Relaxed structures: Rb2AcOsO6

Films of Rb2AcOsO6 with (110) faces were cut to different thicknesses. Each has the bulk's composition, and bare surfaces. Indices refer to the conventional cell of the ordered crystal (Fm-3m). The in-plane lattice was held at the bulk's, and all atoms relaxed.

Rb2AcOsO6 (Fm-3m), relaxed in PBEsol:
{"group": "Fm-3m", "cell": {"a": 8.663}, "sites": [["Ac", "4a", 0, 0, 0], ["O", "24e", 0, 0, 0.2828], ["Os", "4b", 0, 0, 0.5], ["Rb", "8c", 0.25, 0.25, 0.25]]}

The (110) surface of Rb2AcOsO6 (Fm-3m), 6.1 Å film, relaxed in r2SCAN:
20
Lattice="6.1575 0 0 0 8.7081 0 0 0 18.7239" pbc="T T F"
O 1.678 0 6.864
O 4.479 0 6.864
Os 3.079 0 7.922
O 3.079 1.932 7.947
Rb 0 1.997 7.899
Ac 3.079 4.354 7.853
Rb 0 6.711 7.899
O 3.079 6.776 7.947
O 1.3 4.354 9.252
O 4.857 4.354 9.252
O 1.778 0 9.472
O 4.379 0 9.472
O 0 2.422 10.777
Rb 3.079 2.357 10.825
Os 0 4.354 10.802
O 0 6.286 10.777
Rb 3.079 6.351 10.825
Ac 0 0 10.871
O 1.4 4.354 11.86
O 4.757 4.354 11.86

The (110) surface of Rb2AcOsO6 (Fm-3m), 6.1 Å film, relaxed in PBEsol:
20
Lattice="6.1258 0 0 0 8.6632 0 0 0 18.7239" pbc="T T F"
O 1.662 0 6.871
O 4.464 0 6.871
Ac 3.063 4.332 7.846
Os 3.063 0 7.94
Rb 0 1.975 7.916
Rb 0 6.688 7.916
O 3.063 1.933 7.962
O 3.063 6.73 7.962
O 1.293 4.332 9.242
O 4.832 4.332 9.242
O 1.769 0 9.482
O 4.356 0 9.482
O 0 2.399 10.762
Rb 3.063 2.357 10.808
Os 0 4.332 10.784
O 0 6.265 10.762
Rb 3.063 6.306 10.808
Ac 0 0 10.878
O 1.401 4.332 11.853
O 4.725 4.332 11.853

The (110) surface of Rb2AcOsO6 (Fm-3m), 9.2 Å film, relaxed in r2SCAN:
30
Lattice="6.1575 0 0 0 8.7081 0 0 0 21.7869" pbc="T T F"
O 1.727 0 6.621
O 4.431 0 6.621
Os 3.079 0 7.758
Rb 0 1.906 7.796
O 3.079 1.932 7.825
Rb 0 6.802 7.796
O 3.079 6.776 7.825
Ac 3.079 4.354 8.015
O 1.774 0 9.196
O 4.383 0 9.196
O 1.364 4.354 9.493
O 4.794 4.354 9.493
Ac 0 0 10.893
Rb 3.079 2.068 10.893
O 0 2.515 10.893
Os 0 4.354 10.893
O 0 6.193 10.893
Rb 3.079 6.64 10.893
O 1.364 4.354 12.294
O 4.794 4.354 12.294
O 1.774 0 12.591
O 4.383 0 12.591
Ac 3.079 4.354 13.771
Os 3.079 0 14.029
Rb 0 1.906 13.991
O 3.079 1.932 13.962
Rb 0 6.802 13.991
O 3.079 6.776 13.962
O 1.727 0 15.166
O 4.431 0 15.166

The (110) surface of Rb2AcOsO6 (Fm-3m), 9.2 Å film, relaxed in PBEsol:
30
Lattice="6.1258 0 0 0 8.6632 0 0 0 21.7869" pbc="T T F"
O 1.708 0 6.627
O 4.418 0 6.627
Os 3.063 0 7.772
Rb 0 1.873 7.806
O 3.063 1.935 7.84
O 3.063 6.728 7.84
Rb 0 6.79 7.806
Ac 3.063 4.332 8.027
O 1.76 0 9.206
O 4.365 0 9.206
O 1.362 4.332 9.512
O 4.764 4.332 9.512
Ac 0 0 10.893
Rb 3.063 2.045 10.893
O 0 2.479 10.893
Os 0 4.332 10.893
O 0 6.185 10.893
Rb 3.063 6.618 10.893
O 1.362 4.332 12.275
O 4.764 4.332 12.275
O 1.76 0 12.58
O 4.365 0 12.58
Ac 3.063 4.332 13.76
O 3.063 1.935 13.946
O 3.063 6.728 13.946
Os 3.063 0 14.015
Rb 0 1.873 13.981
Rb 0 6.79 13.981
O 1.708 0 15.159
O 4.418 0 15.159

The (110) surface of Rb2AcOsO6 (Fm-3m), 12.3 Å film, relaxed in r2SCAN:
40
Lattice="6.1575 0 0 0 8.7081 0 0 0 24.8499" pbc="T T F"
O 1.726 0 6.687
O 4.431 0 6.687
Os 3.079 0 7.824
Rb 0 1.909 7.853
O 3.079 1.932 7.871
Ac 3.079 4.354 7.932
Rb 0 6.799 7.853
O 3.079 6.776 7.871
O 1.781 0 9.267
O 4.377 0 9.267
O 1.349 4.354 9.396
O 4.809 4.354 9.396
O 0 2.487 10.791
Os 0 4.354 10.814
O 0 6.221 10.791
Rb 3.079 2.118 10.88
Rb 3.079 6.59 10.88
Ac 0 0 10.963
O 1.356 4.354 12.111
O 4.802 4.354 12.111
O 1.723 0 12.739
O 4.435 0 12.739
Ac 3.079 4.354 13.887
Os 3.079 0 14.036
Rb 0 2.236 13.97
Rb 0 6.472 13.97
O 3.079 1.867 14.059
O 3.079 6.842 14.059
O 1.73 0 15.454
O 4.428 0 15.454
O 1.298 4.354 15.583
O 4.859 4.354 15.583
Ac 0 0 16.918
O 0 2.422 16.979
Rb 3.079 2.445 16.997
Os 0 4.354 17.026
O 0 6.286 16.979
Rb 3.079 6.263 16.997
O 1.353 4.354 18.163
O 4.805 4.354 18.163

The (110) surface of Rb2AcOsO6 (Fm-3m), 12.3 Å film, relaxed in PBEsol:
40
Lattice="6.1258 0 0 0 8.6632 0 0 0 24.8499" pbc="T T F"
O 1.707 0 6.711
O 4.419 0 6.711
Os 3.063 0 7.853
Rb 0 1.884 7.887
O 3.063 1.933 7.902
Ac 3.063 4.332 7.944
O 3.063 6.73 7.902
Rb 0 6.779 7.887
O 1.767 0 9.295
O 4.359 0 9.295
O 1.341 4.332 9.402
O 4.785 4.332 9.402
O 0 2.458 10.803
Os 0 4.332 10.817
O 0 6.205 10.803
Rb 3.063 2.103 10.883
Rb 3.063 6.56 10.883
Ac 0 0 10.978
O 1.356 4.332 12.107
O 4.769 4.332 12.107
O 1.707 0 12.743
O 4.419 0 12.743
Ac 3.063 4.332 13.872
Os 3.063 0 14.033
O 3.063 1.873 14.047
Rb 0 2.229 13.967
Rb 0 6.434 13.967
O 3.063 6.79 14.047
O 1.722 0 15.448
O 4.404 0 15.448
O 1.296 4.332 15.555
O 4.83 4.332 15.555
Ac 0 0 16.906
O 0 2.398 16.948
O 0 6.265 16.948
Rb 3.063 2.448 16.963
Os 0 4.332 16.997
Rb 3.063 6.215 16.963
O 1.356 4.332 18.139
O 4.77 4.332 18.139
